Crystal record: CoCu3 (R-3m)

This crystal was derived from NiCu3 (R-3m; itself made from Cu by substitution) by replacing Ni by Co.

PBE: plane-wave DFT (Quantum ESPRESSO), gave the structure
PET-OMat-S: machine-learned potential, relaxed for itself
r2SCAN: meta-GGA DFT (VASP), at the PBE geometry
RPBE: plane-wave DFT (VASP), at the PBE geometry

Computing times, on virtual CPUs of a shared server
Method | k-points | One run
PBE (Quantum ESPRESSO) | 16×16×16 | 3.3 min on 16 CPUs
RPBE (VASP) | 16×16×16 | not given
r2SCAN (VASP) | 16×16×16 | not given
PET-OMat-S | n/a | under 1 s on 1 CPU
One run is the wall time to compute the 4-atom cell from scratch, at fixed geometry with those k-points, plus any analysis of its bands, orbitals and charges, which differs between methods.

The density of states is a broadened average over interpolated bands, and can be 20% or more from the value at the Fermi level itself. The Fermi velocity is from interpolated bands, which at times puts it 10 to 20% too low. The spins were started parallel, and another order may lie lower.

The crystal is trigonal (R-3m). Its primitive cell in POSCAR format:
CoCu3
1.0
-1.2644 2.1899 0
-1.2644 -2.1899 0
1.2644 -0.73 8.4042
Co Cu
1 3
Direct
0 0.5 0.5
0 0 0
0.5012 0.7506 0.2518
0.4988 0.2494 0.7482

Property | Method and value
Formation energy (eV/atom) | PBE gives 0.080, PET-OMat-S gives 0.075
Spin moment per atom (μB) | PBE gives 0.41, r2SCAN gives 0.47, RPBE gives 0.40
Volume per atom (Å³) | PBE gives 11.64, PET-OMat-S gives 11.55
Bulk modulus (GPa) | PET-OMat-S gives 153
Density of states at E_F (states/eV per atom) | PBE gives 0.68, r2SCAN gives 0.47, RPBE gives 0.62
Mean Fermi velocity (10⁵ m/s) | PBE gives 4.3, r2SCAN gives 5.7, RPBE gives 4.5

It has no band gap in PBE, and the states at the Fermi level are mainly Co d and Cu d.

At 0 K, PET-OMat-S finds no imaginary vibration in a supercell of 64 atoms. In PBE it is unstable against its elements.